Orthorhombic Pb4Mn4PAs3 from first principles

Pb4Mn4PAs3 was derived from Na4Mn4PAs3 (P4mm; itself made from NaMnAs by substitution) by replacing Na by Pb.

The geometry is from PBEsol (VASP, 520 eV cutoff) under symmetry constraints. Single-point runs followed with r2SCAN (VASP).

Computing times, on virtual CPUs of a shared server
Method | k-points | One run
PBEsol (VASP) | 8×8×2 | 3.4 min on 16 CPUs
r2SCAN (VASP) | 8×8×2 | 15 min on 6 CPUs
One run is the wall time to compute the 12-atom cell from scratch, at fixed geometry with those k-points, plus any analysis of its bands, orbitals and charges, which differs between methods.

The density of states is a broadened average over interpolated bands, and can be 20% or more from the value at the Fermi level itself. The formation energy's elemental references include antiferromagnetic fcc Mn and orthorhombic P. Bulk Pb4Mn4PAs3 was computed with one antiparallel order, which can lower its symmetry. At its relaxed geometry under PBEsol, the parallel order ends about 95 meV per magnetic atom higher, and no other order was tried.

Orthorhombic, Pmm2 (No. 25), with a = 3.726 Å, b = 4.222 Å, c = 15.228 Å
Pb 1d (1/2, 1/2, 0.6777), 1a (0, 0, 0.8272), 1d (1/2, 1/2, 0.1708), 1a (0, 0, 0.3203)
P 1a (0, 0, 0.0745)
Mn 1b (0, 1/2, 0.0238), 1c (1/2, 0, 0.9874), 1b (0, 1/2, 0.5172), 1c (1/2, 0, 0.4817)
As 1d (1/2, 1/2, 0.9205), 1a (0, 0, 0.5861), 1d (1/2, 1/2, 0.4128)

Method | Formation energy (eV/atom) | Volume per atom (Å³) | Density of states within 0.4 eV of E_F (states/eV per atom)
PBEsol | −0.053 | 19.96 | 0.70
r2SCAN | n/a | n/a | 0.50

It has no band gap in PBEsol, and the states at the Fermi level are mainly Mn d. The machine-learned potential PET-OMat-S has no result, as it relaxes the crystal to another structure.